Relaxed structures: NbPdSi

In NbPdSi, one Pd atom in 8 was replaced by Co, Ni or Pt. All runs used one cell of 24 atoms, in which the atoms and the lattice relaxed.

NbPdSi (Pnma), relaxed in r2SCAN+rVV10:
{"group": "Pnma", "cell": {"a": 6.44, "b": 3.747, "c": 7.434}, "sites": [["Nb", "4c", 0.0274, 0.25, 0.1641], ["Pd", "4c", 0.1479, 0.25, 0.5626], ["Si", "4c", 0.231, 0.75, 0.3698]]}

Co substituting for Pd in NbPdSi (Pnma), 1 in 8, relaxed in r2SCAN:
24
Lattice="-6.4274 3.7463 -0.0166 6.4274 3.7463 0.0166 -0.0195 -3.7463 -7.3886" pbc="T T T"
Co -2.311 0.937 -6.975
Pd 4.154 0.937 -6.929
Si -4.679 0.937 -6.453
Si 1.719 0.937 -6.421
Nb -0.22 -0.901 -6.178
Nb -0.22 2.774 -6.178
Nb -3.376 2.781 -4.958
Nb 3.051 2.838 -4.941
Si -1.521 0.937 -4.755
Si 4.917 0.937 -4.628
Pd 0.928 4.683 -4.169
Pd 0.948 0.937 -4.144
Pd -0.972 -0.918 -3.222
Pd -0.972 2.791 -3.222
Si -4.94 2.806 -2.753
Si 1.487 2.814 -2.736
Nb -3.044 0.937 -2.486
Nb 3.383 0.937 -2.414
Nb 0.163 0.937 -1.21
Nb 0.185 4.683 -1.204
Si 4.688 2.749 -0.891
Si -1.739 2.871 -0.907
Pd -4.147 2.827 -0.454
Pd 2.281 2.793 -0.437

Co substituting for Pd in NbPdSi (Pnma), 1 in 8, relaxed in PBEsol:
24
Lattice="-6.3755 3.738 -0.015 6.3755 3.738 0.015 -0.0176 -3.738 -7.3487" pbc="T T T"
Co -2.284 0.935 -6.932
Pd 4.123 0.935 -6.895
Si -4.642 0.935 -6.418
Si 1.699 0.935 -6.389
Nb -0.213 -0.906 -6.134
Nb -0.213 2.775 -6.134
Nb -3.353 2.778 -4.938
Nb 3.023 2.829 -4.923
Si -1.514 0.935 -4.723
Si 4.872 0.935 -4.602
Pd 0.939 0.935 -4.119
Pd 0.924 4.673 -4.138
Pd -0.963 -0.917 -3.21
Pd -0.963 2.786 -3.21
Si -4.893 2.8 -2.74
Si 1.482 2.807 -2.725
Nb -3.011 0.935 -2.461
Nb 3.358 0.935 -2.395
Nb 0.161 0.935 -1.212
Nb 0.181 4.673 -1.206
Si 4.657 2.743 -0.886
Si -1.719 2.864 -0.901
Pd -4.118 2.818 -0.452
Pd 2.257 2.789 -0.437

Co substituting for Pd in NbPdSi (Pnma), 1 in 8, relaxed in r2SCAN+rVV10:
24
Lattice="-6.4096 3.7381 -0.016 6.4096 3.7381 0.016 -0.0188 -3.7381 -7.3718" pbc="T T T"
Co -2.304 0.935 -6.957
Pd 4.142 0.935 -6.914
Si -4.666 0.935 -6.438
Si 1.714 0.935 -6.407
Nb -0.217 -0.9 -6.161
Nb -0.217 2.77 -6.161
Nb -3.367 2.777 -4.947
Nb 3.042 2.831 -4.931
Si -1.517 0.935 -4.743
Si 4.904 0.935 -4.618
Pd 0.926 4.673 -4.158
Pd 0.945 0.935 -4.135
Pd -0.969 -0.916 -3.215
Pd -0.969 2.785 -3.215
Si -4.927 2.8 -2.746
Si 1.483 2.807 -2.73
Nb -3.034 0.935 -2.478
Nb 3.373 0.935 -2.409
Nb 0.163 0.935 -1.209
Nb 0.185 4.673 -1.203
Si 4.676 2.742 -0.889
Si -1.733 2.865 -0.905
Pd -4.134 2.82 -0.453
Pd 2.275 2.787 -0.437

Co substituting for Pd in NbPdSi (Pnma), 1 in 8, relaxed in HSE06:
24
Lattice="-6.4223 3.726 -0.0168 6.4223 3.726 0.0168 -0.0198 -3.726 -7.3606" pbc="T T T"
Co -2.331 0.931 -6.971
Pd 4.158 0.931 -6.906
Si -4.689 0.931 -6.429
Si 1.722 0.931 -6.393
Nb -0.224 -0.884 -6.16
Nb -0.224 2.747 -6.16
Nb -3.365 2.76 -4.932
Nb 3.057 2.829 -4.915
Si -1.515 0.931 -4.751
Si 4.917 0.931 -4.609
Pd 0.927 4.657 -4.161
Pd 0.961 0.931 -4.128
Pd -0.981 -0.908 -3.202
Pd -0.981 2.771 -3.202
Si -4.942 2.788 -2.738
Si 1.481 2.8 -2.721
Nb -3.054 0.931 -2.488
Nb 3.378 0.931 -2.407
Nb 0.169 0.931 -1.205
Nb 0.193 4.657 -1.192
Si 4.688 2.732 -0.886
Si -1.735 2.857 -0.903
Pd -4.136 2.815 -0.442
Pd 2.286 2.774 -0.426

Co substituting for Pd in NbPdSi (Pnma), 1 in 8, relaxed in HSE12:
24
Lattice="-6.4223 3.7147 -0.0179 6.4223 3.7147 0.0179 -0.0211 -3.7147 -7.3559" pbc="T T T"
Co -2.343 0.929 -6.974
Pd 4.157 0.929 -6.901
Si -4.698 0.929 -6.425
Si 1.724 0.929 -6.388
Nb -0.229 -0.874 -6.16
Nb -0.229 2.732 -6.16
Nb -3.359 2.747 -4.926
Nb 3.063 2.825 -4.909
Si -1.509 0.929 -4.75
Si 4.922 0.929 -4.605
Pd 0.926 4.643 -4.164
Pd 0.968 0.929 -4.127
Pd -0.984 -0.903 -3.194
Pd -0.984 2.76 -3.194
Si -4.947 2.779 -2.735
Si 1.476 2.793 -2.717
Nb -3.062 0.929 -2.493
Nb 3.377 0.929 -2.405
Nb 0.172 0.929 -1.204
Nb 0.194 4.643 -1.188
Si 4.688 2.725 -0.886
Si -1.735 2.847 -0.904
Pd -4.131 2.807 -0.44
Pd 2.291 2.765 -0.422

Ni substituting for Pd in NbPdSi (Pnma), 1 in 8, relaxed in r2SCAN:
24
Lattice="-6.4321 3.7426 -0.0139 6.4321 3.7426 0.0139 -0.0164 -3.7426 -7.407" pbc="T T T"
Ni -2.279 0.936 -6.949
Pd 4.165 0.936 -6.934
Si -4.674 0.936 -6.462
Si 1.731 0.936 -6.44
Nb -0.2 -0.911 -6.199
Nb -0.2 2.782 -6.199
Nb -3.39 2.782 -4.955
Nb 3.042 2.832 -4.941
Si -1.51 0.936 -4.749
Si 4.93 0.936 -4.643
Pd 0.95 0.936 -4.161
Pd 0.931 4.678 -4.167
Pd -0.966 -0.917 -3.236
Pd -0.966 2.788 -3.236
Si -4.946 2.804 -2.757
Si 1.486 2.81 -2.743
Nb -3.036 0.936 -2.495
Nb 3.393 0.936 -2.452
Nb 0.164 0.936 -1.211
Nb 0.148 4.678 -1.195
Si 4.678 2.753 -0.907
Si -1.754 2.86 -0.921
Pd -4.163 2.815 -0.473
Pd 2.269 2.798 -0.459

Ni substituting for Pd in NbPdSi (Pnma), 1 in 8, relaxed in PBEsol:
24
Lattice="-6.3787 3.7364 -0.0133 6.3787 3.7364 0.0133 -0.0156 -3.7364 -7.3659" pbc="T T T"
Ni -2.259 0.934 -6.913
Pd 4.132 0.934 -6.9
Si -4.641 0.934 -6.429
Si 1.709 0.934 -6.407
Nb -0.197 -0.913 -6.154
Nb -0.197 2.781 -6.154
Nb -3.364 2.779 -4.934
Nb 3.015 2.825 -4.921
Si -1.503 0.934 -4.718
Si 4.884 0.934 -4.616
Pd 0.942 0.934 -4.136
Pd 0.926 4.67 -4.141
Pd -0.959 -0.917 -3.22
Pd -0.959 2.785 -3.22
Si -4.9 2.799 -2.744
Si 1.479 2.806 -2.73
Nb -3.008 0.934 -2.472
Nb 3.365 0.934 -2.431
Nb 0.164 0.934 -1.214
Nb 0.149 4.67 -1.199
Si 4.647 2.749 -0.901
Si -1.732 2.855 -0.915
Pd -4.13 2.81 -0.467
Pd 2.248 2.795 -0.454

Ni substituting for Pd in NbPdSi (Pnma), 1 in 8, relaxed in r2SCAN+rVV10:
24
Lattice="-6.4135 3.7355 -0.0141 6.4135 3.7355 0.0141 -0.0165 -3.7355 -7.3902" pbc="T T T"
Ni -2.274 0.934 -6.934
Pd 4.152 0.934 -6.92
Si -4.66 0.934 -6.448
Si 1.724 0.934 -6.426
Nb -0.2 -0.911 -6.182
Nb -0.2 2.778 -6.182
Nb -3.38 2.778 -4.945
Nb 3.033 2.826 -4.931
Si -1.507 0.934 -4.739
Si 4.915 0.934 -4.633
Pd 0.946 0.934 -4.152
Pd 0.928 4.669 -4.157
Pd -0.963 -0.915 -3.228
Pd -0.963 2.783 -3.228
Si -4.932 2.798 -2.751
Si 1.481 2.805 -2.736
Nb -3.027 0.934 -2.487
Nb 3.382 0.934 -2.445
Nb 0.164 0.934 -1.211
Nb 0.149 4.669 -1.196
Si 4.666 2.748 -0.905
Si -1.748 2.856 -0.919
Pd -4.15 2.81 -0.471
Pd 2.264 2.793 -0.457

Ni substituting for Pd in NbPdSi (Pnma), 1 in 8, relaxed in HSE06:
24
Lattice="-6.4276 3.7252 -0.0137 6.4276 3.7252 0.0137 -0.0162 -3.7252 -7.3785" pbc="T T T"
Ni -2.27 0.931 -6.913
Pd 4.17 0.931 -6.904
Si -4.658 0.931 -6.438
Si 1.735 0.931 -6.413
Nb -0.188 -0.911 -6.182
Nb -0.188 2.773 -6.182
Nb -3.392 2.771 -4.93
Nb 3.036 2.817 -4.916
Si -1.511 0.931 -4.739
Si 4.928 0.931 -4.628
Pd 0.951 0.931 -4.139
Pd 0.933 4.657 -4.145
Pd -0.966 -0.909 -3.229
Pd -0.966 2.772 -3.229
Si -4.942 2.791 -2.744
Si 1.486 2.797 -2.731
Nb -3.031 0.931 -2.49
Nb 3.398 0.931 -2.447
Nb 0.157 0.931 -1.2
Nb 0.134 4.657 -1.182
Si 4.666 2.737 -0.903
Si -1.762 2.85 -0.916
Pd -4.17 2.797 -0.478
Pd 2.257 2.791 -0.465

Ni substituting for Pd in NbPdSi (Pnma), 1 in 8, relaxed in HSE12:
24
Lattice="-6.4263 3.7174 -0.0144 6.4263 3.7174 0.0144 -0.017 -3.7174 -7.364" pbc="T T T"
Ni -2.267 0.929 -6.895
Pd 4.172 0.929 -6.888
Si -4.65 0.929 -6.428
Si 1.736 0.929 -6.399
Nb -0.183 -0.911 -6.17
Nb -0.183 2.769 -6.17
Nb -3.394 2.765 -4.921
Nb 3.032 2.811 -4.907
Si -1.512 0.929 -4.734
Si 4.926 0.929 -4.619
Pd 0.951 0.929 -4.126
Pd 0.932 4.647 -4.133
Pd -0.966 -0.906 -3.227
Pd -0.966 2.764 -3.227
Si -4.94 2.785 -2.739
Si 1.486 2.791 -2.725
Nb -3.029 0.929 -2.485
Nb 3.403 0.929 -2.441
Nb 0.151 0.929 -1.196
Nb 0.128 4.647 -1.178
Si 4.659 2.729 -0.898
Si -1.767 2.847 -0.912
Pd -4.175 2.788 -0.482
Pd 2.252 2.788 -0.468

Pt substituting for Pd in NbPdSi (Pnma), 1 in 8, relaxed in r2SCAN:
24
Lattice="-6.4585 3.7625 -0.0054 6.4585 3.7625 0.0054 -0.0063 -3.7625 -7.443" pbc="T T T"
Pt -2.261 0.941 -6.977
Pd 4.171 0.941 -6.978
Si -4.719 0.941 -6.484
Si 1.727 0.941 -6.469
Nb -0.188 -0.947 -6.227
Nb -0.188 2.828 -6.227
Nb -3.402 2.832 -4.948
Nb 3.056 2.812 -4.943
Si -1.496 0.941 -4.671
Si 4.966 0.941 -4.689
Pd 0.945 0.941 -4.19
Pd 0.963 4.703 -4.201
Pd -0.963 -0.95 -3.25
Pd -0.963 2.831 -3.25
Si -4.973 2.822 -2.762
Si 1.485 2.822 -2.756
Nb -3.065 0.941 -2.502
Nb 3.391 0.941 -2.495
Nb 0.17 0.941 -1.212
Nb 0.2 4.703 -1.219
Si -1.738 2.815 -0.972
Si 4.72 2.829 -0.966
Pd -4.187 2.824 -0.467
Pd 2.272 2.819 -0.462

Pt substituting for Pd in NbPdSi (Pnma), 1 in 8, relaxed in PBEsol:
24
Lattice="-6.4021 3.7557 -0.0044 6.4021 3.7557 0.0044 -0.0051 -3.7557 -7.4038" pbc="T T T"
Pt -2.24 0.939 -6.943
Pd 4.139 0.939 -6.942
Si -4.688 0.939 -6.45
Si 1.708 0.939 -6.439
Nb -0.186 -0.943 -6.184
Nb -0.186 2.82 -6.184
Nb -3.375 2.822 -4.933
Nb 3.028 2.812 -4.929
Si 4.913 0.939 -4.66
Si -1.487 0.939 -4.641
Pd 0.943 0.939 -4.164
Pd 0.953 4.695 -4.173
Pd -0.953 -0.947 -3.238
Pd -0.953 2.825 -3.238
Si -4.92 2.817 -2.75
Si 1.482 2.817 -2.745
Nb -3.035 0.939 -2.479
Nb 3.366 0.939 -2.468
Nb 0.17 0.939 -1.217
Nb 0.195 4.695 -1.222
Si -1.716 2.807 -0.966
Si 4.686 2.827 -0.961
Pd -4.153 2.819 -0.462
Pd 2.25 2.815 -0.458

Pt substituting for Pd in NbPdSi (Pnma), 1 in 8, relaxed in r2SCAN+rVV10:
24
Lattice="-6.44 3.7551 -0.0049 6.44 3.7551 0.0049 -0.0057 -3.7551 -7.4257" pbc="T T T"
Pt -2.255 0.939 -6.961
Pd 4.16 0.939 -6.963
Si -4.707 0.939 -6.469
Si 1.722 0.939 -6.454
Nb -0.187 -0.944 -6.209
Nb -0.187 2.822 -6.209
Nb -3.393 2.826 -4.939
Nb 3.047 2.806 -4.934
Si -1.492 0.939 -4.659
Si 4.951 0.939 -4.678
Pd 0.943 0.939 -4.18
Pd 0.96 4.694 -4.191
Pd -0.959 -0.948 -3.243
Pd -0.959 2.825 -3.243
Si -4.958 2.816 -2.755
Si 1.482 2.816 -2.75
Nb -3.055 0.939 -2.493
Nb 3.382 0.939 -2.487
Nb 0.17 0.939 -1.213
Nb 0.199 4.694 -1.219
Si -1.732 2.809 -0.97
Si 4.708 2.824 -0.965
Pd -4.174 2.819 -0.465
Pd 2.266 2.814 -0.46

Pt substituting for Pd in NbPdSi (Pnma), 1 in 8, relaxed in HSE06:
24
Lattice="-6.4541 3.7417 -0.0072 6.4541 3.7417 0.0072 -0.0085 -3.7417 -7.4187" pbc="T T T"
Pt -2.263 0.935 -6.971
Pd 4.168 0.935 -6.957
Si -4.723 0.935 -6.46
Si 1.728 0.935 -6.442
Nb -0.197 -0.936 -6.213
Nb -0.197 2.807 -6.213
Nb -3.39 2.813 -4.925
Nb 3.065 2.8 -4.917
Si -1.487 0.935 -4.661
Si 4.967 0.935 -4.674
Pd 0.953 0.935 -4.18
Pd 0.967 4.677 -4.196
Pd -0.97 -0.945 -3.232
Pd -0.97 2.816 -3.232
Si -4.978 2.805 -2.751
Si 1.476 2.808 -2.744
Nb -3.074 0.935 -2.506
Nb 3.377 0.935 -2.492
Nb 0.171 0.935 -1.202
Nb 0.212 4.677 -1.206
Si -1.738 2.795 -0.974
Si 4.716 2.818 -0.967
Pd -4.184 2.813 -0.458
Pd 2.27 2.8 -0.45

Pt substituting for Pd in NbPdSi (Pnma), 1 in 8, relaxed in HSE12:
24
Lattice="-6.454 3.7317 -0.0081 6.454 3.7317 0.0081 -0.0094 -3.7317 -7.4082" pbc="T T T"
Pt -2.266 0.933 -6.969
Pd 4.167 0.933 -6.949
Si -4.726 0.933 -6.45
Si 1.729 0.933 -6.429
Nb -0.202 -0.931 -6.206
Nb -0.202 2.797 -6.206
Nb -3.385 2.804 -4.915
Nb 3.069 2.793 -4.907
Si -1.483 0.933 -4.657
Si 4.97 0.933 -4.667
Pd 0.956 0.933 -4.176
Pd 0.969 4.665 -4.195
Pd -0.974 -0.943 -3.224
Pd -0.974 2.809 -3.224
Si -4.983 2.797 -2.746
Si 1.471 2.801 -2.738
Nb -3.08 0.933 -2.507
Nb 3.372 0.933 -2.49
Nb 0.173 0.933 -1.2
Nb 0.219 4.665 -1.202
Si -1.738 2.786 -0.975
Si 4.716 2.812 -0.967
Pd -4.182 2.807 -0.452
Pd 2.272 2.79 -0.444
